BaV2B2O7 (Cmcm)

The starting structure is that of SrGa2B2O7 (Cmcm), with Ga replaced by V, and Sr replaced by Ba.

VASP relaxed the atoms and the lattice in PBE+U, with PBE PAW potentials (B, O, V_pv, Ba_sv_GW), a 520 eV cutoff, Gaussian smearing of 0.05 eV, U = 3.25 eV on V d and 3×3×4 k-points along the computed cell's own vectors. r2SCAN was run once at that geometry, with no U, from the same starting spins. The spins are collinear and spin–orbit coupling is left out, so no moment has an orbital part. An atom's moment is the part within a sphere round it, so the atoms' moments needn't add up to the cell's. In a test, such moments on V to Ni lay typically 0.2 to 0.4 μB from measured ordered moments. In a test, a search of spin orders like the one below ended with antiparallel spins for three in four known antiferromagnets, and with parallel ones for seven in eight ferromagnets.

Computing times, on virtual CPUs of a shared server
Method | k-points | Work | Runs | Total CPU time
PBE+U (VASP) | 3×3×4 | 1 cell of 24 atoms, relaxed | 6 | 1.8 h
r2SCAN (VASP) | 3×3×4 | 1 cell of 24 atoms, fixed geometry | 1 | 35 min
A total includes any relaxation, mostly from another method's geometry, and further runs for band edges, spin states, other properties or references, whose cells and meshes can differ.

The PBE+U formation energy is against the pure elements, each relaxed by the same method but with no U on V. It includes the fitted corrections of Wang et al. (2021) that the Materials Project uses: −0.687 eV for each O and −1.700 eV for each V. In a test on known compounds, such values lay typically 0.05 eV per atom from measured enthalpies, and over 0.18 in one case of ten. It doesn't show whether the crystal is stable against other compounds.

The crystal is orthorhombic (Cmcm). Its 24-atom cell in JSON:
{"lattice_angstrom": [[6.2174, -4.2263, 0.0], [6.2174, 4.2263, 0.0], [0.0, 0.0, 6.0392]], "species": ["B", "B", "B", "B", "O", "O", "O", "O", "O", "O", "O", "O", "O", "O", "O", "O", "O", "O", "V", "V", "V", "V", "Ba", "Ba"], "fractional": [[0.5074, 0.6997, 0.75], [0.3003, 0.4926, 0.75], [0.6997, 0.5074, 0.25], [0.4926, 0.3003, 0.25], [0.3347, 0.6653, 0.75], [0.862, 0.862, 0.0], [0.557, 0.6859, 0.25], [0.6653, 0.3347, 0.25], [0.138, 0.138, 0.0], [0.1158, 0.498, 0.75], [0.502, 0.8842, 0.75], [0.498, 0.1158, 0.25], [0.443, 0.3141, 0.75], [0.3141, 0.443, 0.25], [0.8842, 0.502, 0.25], [0.862, 0.862, 0.5], [0.138, 0.138, 0.5], [0.6859, 0.557, 0.75], [0.7045, 0.8583, 0.25], [0.8583, 0.7045, 0.75], [0.1417, 0.2955, 0.25], [0.2955, 0.1417, 0.75], [0.8192, 0.1808, 0.75], [0.1808, 0.8192, 0.25]]}

Spin moments in μB, in the same order of atoms:
PBE+U: −0.01 −0.01 0.01 0.01 0.00 0.00 −0.01 0.00 0.00 0.01 0.01 −0.01 0.01 −0.01 −0.01 0.00 0.00 0.01 1.85 −1.85 1.85 −1.85 0.00 0.00
r2SCAN: −0.01 −0.01 0.01 0.01 0.00 0.00 −0.01 0.00 0.00 0.00 0.00 0.00 0.01 −0.01 0.00 0.00 0.00 0.01 1.77 −1.77 1.77 −1.77 0.00 0.00

Property | Method and value
Net spin moment of the 24-atom cell | PBE+U gives 0.00 μB, r2SCAN gives 0.00 μB
Formation energy | PBE+U gives −2.801 eV/atom
Volume | PBE+U gives 13.22 Å³ per atom

In PBE+U the state given has antiparallel spins that cancel, and a gap at the computed k-points. Its spins started with sizes of 3 μB on V. The crystal was first relaxed from a start with parallel spins, and two other patterns of signs were then tried at that geometry. The lower lay 12 meV per atom of V below the first state, so it was relaxed in its turn and is the one given. The first had parallel spins, with a net moment of 8.00 μB for this cell. An order that wasn't tried may lie lower. The relaxation kept the symmetry of the atoms and their starting spins. Any distortions of under 0.02 Å were then averaged out.